Relaxed structures: In2O3

One point defect at a time was put into In2O3: In vacancy (site 1 of 2); In vacancy (site 2 of 2). The perfect cell has 40 atoms. Its lattice was held, and the atoms relaxed.

In2O3 (Ia-3), relaxed in PBE (VASP):
{"group": "Ia-3", "cell": {"a": 10.298}, "sites": [["In", "8b", 0.25, 0.25, 0.25], ["In", "24d", 0, 0.25, 0.4661], ["O", "48e", 0.1103, 0.1545, 0.6175]]}

A neutral In vacancy (site 1 of 2) in In2O3 (Ia-3), 40-atom cell, spin-polarized, relaxed in PBE (VASP):
{"group": "C2", "cell": {"a": 14.564, "b": 10.298, "c": 10.298, "beta": 135.0}, "sites": [["In", "2a", 0, 0.2841, 0], ["In", "2a", 0, 0.7846, 0], ["In", "2b", 0, 0.7163, 0.5], ["In", "4c", 0.0003, 0.5012, 0.2509], ["In", "4c", 0.0007, 0.0022, 0.2518], ["In", "4c", 0.2162, 0.2511, 0.9646], ["In", "4c", 0.2165, 0.7506, 0.4671], ["In", "4c", 0.2474, 0.003, 0.7091], ["In", "4c", 0.2499, 0.0007, 0.2172], ["O", "4c", 0.0931, 0.633, 0.2039], ["O", "4c", 0.0954, 0.866, 0.4845], ["O", "4c", 0.0963, 0.1344, 0.9871], ["O", "4c", 0.1005, 0.3728, 0.7166], ["O", "4c", 0.1309, 0.8618, 0.9763], ["O", "4c", 0.131, 0.3611, 0.2835], ["O", "4c", 0.1324, 0.6427, 0.7868], ["O", "4c", 0.1383, 0.5952, 0.5217], ["O", "4c", 0.1395, 0.9033, 0.2562], ["O", "4c", 0.1411, 0.1292, 0.4739], ["O", "4c", 0.1419, 0.4065, 0.0252], ["O", "4c", 0.157, 0.0846, 0.7868]]}

A neutral In vacancy (site 2 of 2) in In2O3 (Ia-3), 40-atom cell, spin-polarized, relaxed in PBE (VASP):
{"group": "R-3", "cell": {"a": 14.564, "c": 8.919}, "sites": [["In", "9e", 0, 0.5, 0], ["In", "18f", 0.0103, 0.7728, 0.0232], ["In", "18f", 0.0726, 0.178, 0.6431], ["O", "18f", 0.0012, 0.7274, 0.2673], ["O", "18f", 0.0088, 0.4824, 0.7589], ["O", "18f", 0.0641, 0.1633, 0.3915], ["O", "18f", 0.0814, 0.9096, 0.8784]]}
